Relaxed structures: PbGa

The crystal structure of PbGa was changed from I-4m2 to CuPt type or CsCl type. The composition was held, and the atoms and the lattice relaxed within each structure's symmetry.

PbGa (R-3m), unstable to distortion according to a learned potential, relaxed in PBE (GPAW):
{"group": "R-3m", "cell": {"a": 3.457, "c": 15.358}, "sites": [["Ga", "3a", 0, 0, 0], ["Pb", "3b", 0, 0, 0.5]]}

PbGa (Pm-3m), unstable to distortion according to a learned potential, relaxed in PBE (GPAW):
{"group": "Pm-3m", "cell": {"a": 3.724}, "sites": [["Ga", "1a", 0, 0, 0], ["Pb", "1b", 0.5, 0.5, 0.5]]}
